Relaxed structures: AgAlO2

In AgAlO2, every O atom was replaced by S or Se. Each began in the structure of AgAlO2, and the atoms and the lattice relaxed within its symmetry.

AgAlO2 (P63/mmc), relaxed in PBEsol+SOC (VASP):
{"group": "P6_3/mmc", "cell": {"a": 2.882, "c": 12.179}, "sites": [["Ag", "2c", "1/3", "2/3", 0.25], ["Al", "2a", 0, 0, 0], ["O", "4f", "1/3", "2/3", 0.0786]]}

AgAlS2 (P63/mmc), relaxed in r2SCAN+D3(BJ)-ATM (our DFT code):
{"group": "P6_3/mmc", "cell": {"a": 3.51, "c": 14.546}, "sites": [["Ag", "2c", "1/3", "2/3", 0.25], ["Al", "2a", 0, 0, 0], ["S", "4f", "1/3", "2/3", 0.0882]]}

AgAlSe2 (P63/mmc), relaxed in r2SCAN (our DFT code):
{"group": "P6_3/mmc", "cell": {"a": 3.737, "c": 15.333}, "sites": [["Ag", "2c", "1/3", "2/3", 0.25], ["Al", "2a", 0, 0, 0], ["Se", "4f", "1/3", "2/3", 0.0887]]}

AgAlSe2 (P63/mmc), relaxed in PBEsol (our DFT code):
{"group": "P6_3/mmc", "cell": {"a": 3.717, "c": 15.212}, "sites": [["Ag", "2c", "1/3", "2/3", 0.25], ["Al", "2a", 0, 0, 0], ["Se", "4f", "1/3", "2/3", 0.0893]]}

AgAlSe2 (P63/mmc), relaxed in PBEsol+SOC (VASP):
{"group": "P6_3/mmc", "cell": {"a": 3.719, "c": 15.217}, "sites": [["Ag", "2c", "1/3", "2/3", 0.25], ["Al", "2a", 0, 0, 0], ["Se", "4f", "1/3", "2/3", 0.0894]]}

AgAlSe2 (P63/mmc), relaxed in OFR2 (VASP):
{"group": "P6_3/mmc", "cell": {"a": 3.715, "c": 15.248}, "sites": [["Ag", "2c", "1/3", "2/3", 0.25], ["Al", "2a", 0, 0, 0], ["Se", "4f", "1/3", "2/3", 0.0891]]}

AgAlSe2 (P63/mmc), relaxed in r2SCAN+D3(BJ)-ATM (our DFT code):
{"group": "P6_3/mmc", "cell": {"a": 3.714, "c": 15.299}, "sites": [["Ag", "2c", "1/3", "2/3", 0.25], ["Al", "2a", 0, 0, 0], ["Se", "4f", "1/3", "2/3", 0.0889]]}
